Relaxed structures: ThAu2In

Films of ThAu2In with (110) faces were cut to different thicknesses. Each has the bulk's composition, and bare surfaces. The in-plane lattice was held at the bulk's, and all atoms relaxed.

ThAu2In (Fm-3m), relaxed in r2SCAN:
{"group": "Fm-3m", "cell": {"a": 7.145}, "sites": [["Au", "8c", 0.25, 0.25, 0.25], ["In", "4b", 0, 0, 0.5], ["Th", "4a", 0, 0, 0]]}

ThAu2In (Fm-3m), relaxed in PBEsol:
{"group": "Fm-3m", "cell": {"a": 7.073}, "sites": [["Au", "8c", 0.25, 0.25, 0.25], ["In", "4b", 0, 0, 0.5], ["Th", "4a", 0, 0, 0]]}

The (110) surface of ThAu2In (Fm-3m), 5.0 Å film, relaxed in r2SCAN:
8
Lattice="5.0528 0 0 0 7.1457 0 0 0 15.5008" pbc="T T F"
In 2.526 0 6.191
Au 0 1.949 6.246
Au 0 5.196 6.246
Th 2.526 3.573 7.086
Th 0 0 8.415
Au 2.526 1.624 9.255
In 0 3.573 9.31
Au 2.526 5.522 9.255

The (110) surface of ThAu2In (Fm-3m), 5.0 Å film, relaxed in PBEsol:
8
Lattice="5.0012 0 0 0 7.0728 0 0 0 15.5008" pbc="T T F"
In 2.501 0 6.257
Au 0 1.942 6.274
Au 0 5.13 6.274
Th 2.501 3.536 7.071
Th 0 0 8.43
Au 2.501 1.594 9.227
In 0 3.536 9.244
Au 2.501 5.479 9.227

The (110) surface of ThAu2In (Fm-3m), 7.5 Å film, relaxed in r2SCAN:
12
Lattice="5.0528 0 0 0 7.1457 0 0 0 18.0016" pbc="T T F"
In 2.526 0 6.434
Au 0 1.731 6.451
Au 0 5.414 6.451
Th 2.526 3.573 6.667
Th 0 0 9.001
Au 2.526 1.712 9.001
In 0 3.573 9.001
Au 2.526 5.434 9.001
Th 2.526 3.573 11.334
In 2.526 0 11.567
Au 0 1.731 11.551
Au 0 5.414 11.551

The (110) surface of ThAu2In (Fm-3m), 7.5 Å film, relaxed in PBEsol:
12
Lattice="5.0012 0 0 0 7.0728 0 0 0 18.0016" pbc="T T F"
In 2.501 0 6.509
Au 0 1.725 6.501
Au 0 5.348 6.501
Th 2.501 3.536 6.643
Th 0 0 9.001
Au 2.501 1.737 9.001
In 0 3.536 9.001
Au 2.501 5.336 9.001
Th 2.501 3.536 11.359
In 2.501 0 11.492
Au 0 1.725 11.501
Au 0 5.348 11.501

The (110) surface of ThAu2In (Fm-3m), 10.0 Å film, relaxed in r2SCAN:
16
Lattice="5.0528 0 0 0 7.1457 0 0 0 20.5023" pbc="T T F"
Au 0 1.753 6.237
Au 0 5.393 6.237
In 2.526 0 6.412
Th 2.526 3.573 6.748
Th 0 0 8.715
In 0 3.573 9.044
Au 2.526 1.775 9.153
Au 2.526 5.37 9.153
Au 0 1.797 11.349
Au 0 5.348 11.349
In 2.526 0 11.458
Th 2.526 3.573 11.788
Th 0 0 13.754
In 0 3.573 14.09
Au 2.526 1.82 14.265
Au 2.526 5.326 14.265

The (110) surface of ThAu2In (Fm-3m), 10.0 Å film, relaxed in PBEsol:
16
Lattice="5.0012 0 0 0 7.0728 0 0 0 20.5023" pbc="T T F"
Au 0 1.76 6.319
Au 0 5.313 6.319
In 2.501 0 6.489
Th 2.501 3.536 6.761
Th 0 0 8.751
In 0 3.536 9.029
Au 2.501 1.767 9.167
Au 2.501 5.306 9.167
Au 0 1.769 11.336
Au 0 5.304 11.336
In 2.501 0 11.474
Th 2.501 3.536 11.751
Th 0 0 13.741
In 0 3.536 14.014
Au 2.501 1.777 14.184
Au 2.501 5.296 14.184

The (110) surface of ThAu2In (Fm-3m), 12.5 Å film, relaxed in r2SCAN:
20
Lattice="5.0528 0 0 0 7.1457 0 0 0 23.0031" pbc="T T F"
Au 0 1.745 6.274
Au 0 5.401 6.274
In 2.526 0 6.369
Th 2.526 3.573 6.73
Th 0 0 8.8
Au 2.526 1.705 9.06
In 0 3.573 9.104
Au 2.526 5.44 9.06
In 2.526 0 11.502
Au 0 1.681 11.502
Th 2.526 3.573 11.502
Au 0 5.464 11.502
Au 2.526 1.705 13.943
In 0 3.573 13.899
Au 2.526 5.44 13.943
Th 0 0 14.203
Th 2.526 3.573 16.273
In 2.526 0 16.634
Au 0 1.745 16.73
Au 0 5.401 16.73

The (110) surface of ThAu2In (Fm-3m), 12.5 Å film, relaxed in PBEsol:
20
Lattice="5.0012 0 0 0 7.0728 0 0 0 23.0031" pbc="T T F"
Au 0 1.74 6.364
Au 0 5.333 6.364
In 2.501 0 6.451
Th 2.501 3.536 6.753
Th 0 0 8.847
Au 2.501 1.7 9.081
In 0 3.536 9.098
Au 2.501 5.373 9.081
In 2.501 0 11.502
Au 0 1.672 11.502
Th 2.501 3.536 11.502
Au 0 5.401 11.502
Au 2.501 1.7 13.922
In 0 3.536 13.905
Au 2.501 5.373 13.922
Th 0 0 14.156
Th 2.501 3.536 16.25
In 2.501 0 16.552
Au 0 1.74 16.639
Au 0 5.333 16.639
